Relaxed structures: Sc2Ni2In

One point defect at a time was put into Sc2Ni2In: Ni vacancy; Sc-on-In antisite. The perfect cell has 30 atoms. Its lattice was held, and the atoms relaxed.

Sc2Ni2In (P4/mbm), relaxed in PBEsol (VASP):
{"group": "P4/mbm", "cell": {"a": 7.087, "c": 3.286}, "sites": [["In", "2a", 0, 0, 0], ["Ni", "4g", 0.1233, 0.3767, 0], ["Sc", "4h", 0.171, 0.671, 0.5]]}

A neutral Ni vacancy in Sc2Ni2In (P4/mbm), 30-atom cell, relaxed in PBEsol (VASP):
{"group": "Amm2", "cell": {"a": 9.858, "b": 10.022, "c": 10.022}, "sites": [["In", "4d", 0, 0.2463, 0.2473], ["In", "8f", 0.3316, 0.2497, 0.7508], ["Ni", "2a", 0, 0, 0.1181], ["Ni", "4c", 0.3347, 0, 0.1227], ["Ni", "4c", 0.3422, 0, 0.8766], ["Ni", "4d", 0, 0.1242, 0.5022], ["Ni", "8f", 0.3273, 0.1231, 0.5006], ["Sc", "2b", 0.5, 0, 0.3313], ["Sc", "2b", 0.5, 0, 0.667], ["Sc", "4c", 0.165, 0, 0.3282], ["Sc", "4c", 0.1673, 0, 0.6739], ["Sc", "4e", 0.5, 0.1744, 0.0022], ["Sc", "8f", 0.1678, 0.1693, 0.9988]]}

A neutral Sc-on-In antisite in Sc2Ni2In (P4/mbm), 30-atom cell, relaxed in PBEsol (VASP):
{"group": "P4/m", "cell": {"a": 7.087, "c": 9.858}, "sites": [["In", "1c", 0.5, 0.5, 0], ["In", "2g", 0, 0, 0.3286], ["In", "2h", 0.5, 0.5, 0.338], ["Ni", "4j", 0.1182, 0.3649, 0], ["Ni", "8l", 0.121, 0.3694, 0.3324], ["Sc", "1a", 0, 0, 0], ["Sc", "4k", 0.1694, 0.6644, 0.5], ["Sc", "8l", 0.1755, 0.6561, 0.1697]]}
